Orthorhombic Sc2HfZr3Al6 from first principles

Sc2HfZr3Al6 was modelled from ScZr2Al3 (Imma) by replacing 25% of the Zr by Hf in an ordered pattern.

We optimised the atoms and lattice with plane-wave r2SCAN in our DFT code, keeping the symmetry. We then ran the hybrid HSE06 (our DFT code) on the result. For comparison we relaxed it with PBEsol (our DFT code) and the machine-learned potential PET-OMAD-S.

Computing times, on virtual CPUs of a shared AMD EPYC server
Method | k-points | One run
r2SCAN (our DFT code) | 9×9×9 | 2.3 min on 2 CPUs
r2SCAN (VASP) | 9×9×9 | not given
PBEsol (our DFT code) | 9×9×9 | 3.1 min on 1 CPU
HSE06 (our DFT code) | 9×9×9 | 98 s on 16 CPUs
PET-OMAD-S | n/a | under 1 s on 1 CPU
One run is the wall time to compute the 12-atom cell from scratch, at fixed geometry with those k-points, plus any analysis of its bands, orbitals and charges, which differs between methods.

HSE06 tends to make a metal's bands too wide and its moments too large, so a GGA is often nearer to measurement. The density of states is a broadened average over interpolated bands, and can be 20% or more from the value at the Fermi level itself.

The crystal is orthorhombic (Imm2). Its primitive cell in extended XYZ format, in Å:
12
Lattice="4.2855 0 0 -2.1428 4.1609 6.4347 2.1428 -4.1609 6.4347" pbc="T T T"
Al 2.143 -0.011 6.431
Al 2.143 -4.15 6.431
Al 2.143 0.015 2.123
Al 2.143 -0.005 10.751
Al 4.286 -0.015 8.558
Al 0 0.005 4.316
Sc 2.143 2.08 8.579
Sc 2.143 -2.08 4.285
Hf 4.286 -2.08 6.445
Zr 0 2.08 6.434
Zr 2.143 2.08 4.28
Zr 2.143 -2.08 8.583

At 0 K, PET-OMAD-S finds no imaginary vibration in a supercell of 24 atoms. Its r2SCAN energy of mixing from ScZr2Al3 and ScHf2Al3 in the Imma structure is +3 meV/atom.

Property | Method and value
Formation energy (eV/atom) | r2SCAN gives −0.463, PBEsol gives −0.436, PET-OMAD-S gives −0.443
Volume per atom (Å³) | r2SCAN gives 19.12, PBEsol gives 18.70, PET-OMAD-S gives 18.72
Bulk modulus (GPa) | PET-OMAD-S gives 92
Density of states within 0.4 eV of E_F (states/eV per atom) | r2SCAN gives 0.71, HSE06 gives 0.58, PBEsol gives 0.77

It has no band gap in r2SCAN, and the states at the Fermi level are mainly Zr d and Sc d. It has none in HSE06 either.